Computed properties of Cs4ICl3 (Im-3m)

This crystal was built from CsCl (Pm-3m) by replacing 25% of the Cl by I in an ordered pattern.

We optimised the atoms and lattice with plane-wave PBEsol in Quantum ESPRESSO, keeping the symmetry. We then ran the hybrid HSE06 (PySCF) and LAK (VASP) on the result. For comparison we relaxed it with LDA (ABINIT).

Computing times, on virtual CPUs of a shared server
Method | k-points | One run
PBEsol (Quantum ESPRESSO) | 4×4×4 | 3.2 min on 1 CPU
LDA (ABINIT) | 4×4×4 | not given
LAK (VASP) | 4×4×4 | not given
HSE06 (PySCF) | 2×2×2 | not given
One run is the wall time to compute the 8-atom cell from scratch, at fixed geometry with those k-points, plus any analysis of its bands, orbitals and charges, which differs between methods.

Spin-orbit coupling is left out of the properties listed below, though the crystal holds I. The formation energy's elemental references include the I2 molecule.

The crystal is cubic, Im-3m (No. 229), with a = 8.417 Å. Its sites are I 2a (0, 0, 0); Cl 6b (0, 0, 1/2); Cs 8c (1/4, 1/4, 1/4).

Band gap (eV): PBEsol gives 4.49, HSE06 gives 5.68, LAK gives 5.05, LDA gives 4.27
Formation energy (eV/atom): PBEsol gives −1.902, LDA gives −2.057
Volume per atom (Å³): PBEsol gives 37.27, LDA gives 34.71
Mean static permittivity: LDA gives 9.6
Bulk modulus (GPa): PBEsol gives 16, LDA gives 21
Harmonic-mean electron mass (m_e): LDA gives 0.490
Harmonic-mean hole mass (m_e): LDA gives 0.71
Mean electronic permittivity: LDA gives 3.28
Shear modulus (GPa): PBEsol gives 10, LDA gives 12
Debye temperature from elasticity (K): PBEsol gives 148, LDA gives 166

In PBEsol the gap is direct in this ordered cell; the valence edge is mainly I p and Cl p. Local-orbital PBE in the program SIESTA disagrees on the harmonic-mean hole mass, giving 0.95 m_e.

At 0 K, PBEsol finds a vibration that is very soft or unstable, though LDA finds no imaginary vibration at the zone centre. Its PBEsol energy of mixing from CsCl and CsI in the Pm-3m structure is +39 meV/atom.